Relaxed structures: ZnSiO3

A uniaxial stress strained ZnSiO3 along [010]. Positive strain is tensile. Indices refer to the conventional cell of the ordered crystal (Imm2). The atoms and the rest of the lattice relaxed, so that the only stress is the imposed one.

ZnSiO3 (Imm2), -1% uniaxial strain along [010], relaxed in PBE (VASP):
{"group": "Imm2", "cell": {"a": 2.78, "b": 10.913, "c": 5.934}, "sites": [["O", "2a", 0, 0, 0.3549], ["O", "2a", 0, 0, 0.9621], ["O", "4d", 0, 0.3339, 0.6611], ["O", "4d", 0, 0.3927, 0.1557], ["Si", "2a", 0, 0, 0.6595], ["Si", "2b", 0, 0.5, 0.6572], ["Zn", "4d", 0, 0.2442, 0.3663]]}

ZnSiO3 (Imm2), -2% uniaxial strain along [010], relaxed in PBE (VASP):
{"group": "Imm2", "cell": {"a": 2.785, "b": 10.803, "c": 5.945}, "sites": [["O", "2a", 0, 0, 0.0387], ["O", "2a", 0, 0, 0.6451], ["O", "4d", 0, 0.3336, 0.3389], ["O", "4d", 0, 0.3918, 0.8449], ["Si", "2a", 0, 0, 0.3408], ["Si", "2b", 0, 0.5, 0.3435], ["Zn", "4d", 0, 0.2432, 0.6322]]}

ZnSiO3 (Imm2), -3% uniaxial strain along [010], relaxed in PBE (VASP):
{"group": "Imm2", "cell": {"a": 2.791, "b": 10.693, "c": 5.957}, "sites": [["O", "2a", 0, 0, 0.0395], ["O", "2a", 0, 0, 0.6451], ["O", "4d", 0, 0.3332, 0.3388], ["O", "4d", 0, 0.391, 0.8455], ["Si", "2a", 0, 0, 0.341], ["Si", "2b", 0, 0.5, 0.3441], ["Zn", "4d", 0, 0.2423, 0.6308]]}

ZnSiO3 (Imm2), -3% uniaxial strain along [010], other dimensions held, relaxed in PBE (VASP):
{"group": "Imm2", "cell": {"a": 2.775, "b": 10.693, "c": 5.923}, "sites": [["O", "2a", 0, 0, 0.0399], ["O", "2a", 0, 0, 0.6453], ["O", "4d", 0, 0.3334, 0.3387], ["O", "4d", 0, 0.3909, 0.8459], ["Si", "2a", 0, 0, 0.3414], ["Si", "2b", 0, 0.5, 0.3442], ["Zn", "4d", 0, 0.2422, 0.6299]]}
